Relaxed structures: BiOI

In BiOI, every Bi atom was replaced by Y or La. Each began in the structure of BiOI, and the atoms and the lattice relaxed within its symmetry.

BiOI (P4/nmm), relaxed in optB88-vdW (SIESTA):
{"group": "P4/nmm", "origin": 2, "cell": {"a": 4.067, "c": 9.264}, "sites": [["Bi", "2c", 0.25, 0.25, 0.8647], ["I", "2c", 0.25, 0.25, 0.3358], ["O", "2a", 0.25, 0.75, 0]]}

YOI (P4/nmm), relaxed in PBE+D3(BJ) (VASP):
{"group": "P4/nmm", "origin": 2, "cell": {"a": 3.914, "c": 9.099}, "sites": [["I", "2c", 0.25, 0.25, 0.328], ["O", "2a", 0.25, 0.75, 0], ["Y", "2c", 0.25, 0.25, 0.8798]]}

YOI (P4/nmm), relaxed in optB88-vdW (SIESTA):
{"group": "P4/nmm", "origin": 2, "cell": {"a": 3.939, "c": 9.267}, "sites": [["I", "2c", 0.25, 0.25, 0.3242], ["O", "2a", 0.25, 0.75, 0], ["Y", "2c", 0.25, 0.25, 0.8816]]}

LaOI (P4/nmm), relaxed in PBE+D3(BJ) (VASP):
{"group": "P4/nmm", "origin": 2, "cell": {"a": 4.139, "c": 8.985}, "sites": [["I", "2c", 0.25, 0.25, 0.3393], ["La", "2c", 0.25, 0.25, 0.8675], ["O", "2a", 0.25, 0.75, 0]]}

LaOI (P4/nmm), relaxed in optB88-vdW (SIESTA):
{"group": "P4/nmm", "origin": 2, "cell": {"a": 4.17, "c": 9.197}, "sites": [["I", "2c", 0.25, 0.25, 0.3363], ["La", "2c", 0.25, 0.25, 0.8696], ["O", "2a", 0.25, 0.75, 0]]}

YOI (P4/nmm), held on the lattice of BiOI, relaxed in PBE+D3(BJ) (VASP):
{"group": "P4/nmm", "origin": 2, "cell": {"a": 4.002, "c": 9.117}, "sites": [["I", "2c", 0.25, 0.25, 0.323], ["O", "2a", 0.25, 0.75, 0], ["Y", "2c", 0.25, 0.25, 0.884]]}

YOI (P4/nmm), held on the lattice of BiOI, relaxed in optB88-vdW (SIESTA):
{"group": "P4/nmm", "origin": 2, "cell": {"a": 4.067, "c": 9.265}, "sites": [["I", "2c", 0.25, 0.25, 0.3174], ["O", "2a", 0.25, 0.75, 0], ["Y", "2c", 0.25, 0.25, 0.8875]]}
